Computed properties of Li2AgH3 (C2/m)

This crystal was derived from Li2AgF3 (P-3m1) by relaxing it anew from a structure of space group C2/m, then replacing F by H.

Structure relaxed by PBE in the program VASP. Also run on that structure: the hybrid HSE06@PBE (GPAW). Relaxed separately: the machine-learned potential SevenNet-0+D3(BJ).

Computing times, on virtual CPUs of a shared server
Method | k-points | One run
PBE (VASP) | 6×6×5 | not given
HSE06@PBE (GPAW) | 3×3×3 | 51 s on 2 CPUs
SevenNet-0+D3(BJ) | n/a | under 1 s on 1 CPU
One run is the wall time to compute the 12-atom cell from scratch, at fixed geometry with those k-points, plus any analysis of its bands, orbitals and charges, which differs between methods.

A machine-learned potential finds that this structure, once disturbed, distorts and gains at least 63 meV per atom.

Monoclinic, C2/m (No. 12), with a = 5.123 Å, b = 8.839 Å, c = 5.110 Å, β = 109.7°
Li 2a (0, 0, 0), 4h (0, 0.168, 1/2), 2d (0, 1/2, 1/2)
H 8j (0.248, 0.163, 0.260), 4i (0.240, 0, 0.743)
Ag 4g (0, 0.334, 0)

Li has 6 H at 2.04 to 2.10 Å; Ag has 6 H at 2.12 to 2.14 Å.

Property | Method and value
Band gap (eV) | PBE gives 0.94, HSE06@PBE gives 1.79
Formation energy (eV/atom) | PBE gives −0.158, SevenNet-0+D3(BJ) gives −0.278
Volume per atom (Å³) | PBE gives 9.07, SevenNet-0+D3(BJ) gives 8.06
Bulk modulus (GPa) | SevenNet-0+D3(BJ) gives 69
Harmonic-mean electron mass (m_e) | PBE gives 0.128
Harmonic-mean hole mass (m_e) | PBE gives 0.15

In PBE the gap is indirect; the valence edge is mainly Ag d and H s; the conduction edge is mainly Ag p and Li p.

At 0 K, SevenNet-0+D3(BJ) finds no imaginary vibration at the zone centre.